Computed properties of Zn5Se3STe (Cm)

This crystal was built from Zn5Se4Te (Imm2; itself made from ZnSe by substitution) by replacing 25% of the Se by S in an ordered pattern.

The geometry is from PBEsol (our DFT code, 420 eV cutoff) under symmetry constraints. Single-point runs followed with the hybrid HSE06 (our DFT code). Values from r2SCAN (our DFT code) follow a separate relaxation.

Computing times, on virtual CPUs of a shared AMD EPYC server
Method | k-points | One run
PBEsol (our DFT code) | 7×7×7 | 2.7 min on 1 CPU
r2SCAN (our DFT code) | 7×7×7 | 2.5 min on 2 CPUs
HSE06 (our DFT code) | 4×4×4 | 2 min on 2 CPUs
DD-r2SCANH (our DFT code) | 4×4×4 | 2.4 min on 4 CPUs
One run is the wall time to compute the 10-atom cell from scratch, at fixed geometry with those k-points, plus any analysis of its bands, orbitals and charges, which differs between methods. One run of DD-r2SCANH (our DFT code) leaves out the run for its permittivity.

Spin-orbit coupling is left out of the properties listed below, though the crystal holds Te. The formation energy's elemental references include the S8 molecule.

Property | PBEsol | HSE06 | r2SCAN
Band gap (eV) | 0.93 | 2.07 | 1.50
Formation energy (eV/atom) | −0.628 | n/a | −0.799
Volume per atom (Å³) | 22.70 | n/a | 23.14
Bulk modulus (GPa) | 64 | n/a | 64
Harmonic-mean electron mass (m_e) | 0.101 | n/a | 0.135
Harmonic-mean hole mass (m_e) | 0.42 | n/a | 0.44

In PBEsol the gap is nearly direct. Local-orbital PBEsol in the program CP2K has no result, as it failed a test of convergence.

At 0 K, PBEsol finds no imaginary vibration at the zone centre.

data_Zn5Se3STe
_symmetry_space_group_name_H-M 'Cm'
_symmetry_Int_Tables_number 8
_cell_length_a 20.82
_cell_length_b 4.008
_cell_length_c 5.652
_cell_angle_alpha 90
_cell_angle_beta 105.72
_cell_angle_gamma 90
loop_
_atom_site_label
_atom_site_fract_x
_atom_site_fract_y
_atom_site_fract_z
Zn1 0.1062 0 0.0817
Zn2 0.6953 0 0.6925
Zn3 0.3004 0 0.2971
Zn4 0.8931 0 0.8899
Zn5 0.5051 0 0.5399
S1 0.6037 0 0.8559
Se1 0.2007 0 0.4489
Se2 0.7952 0 0.0445
Se3 0.3987 0 0.6492
Te1 0.0017 0 0.2505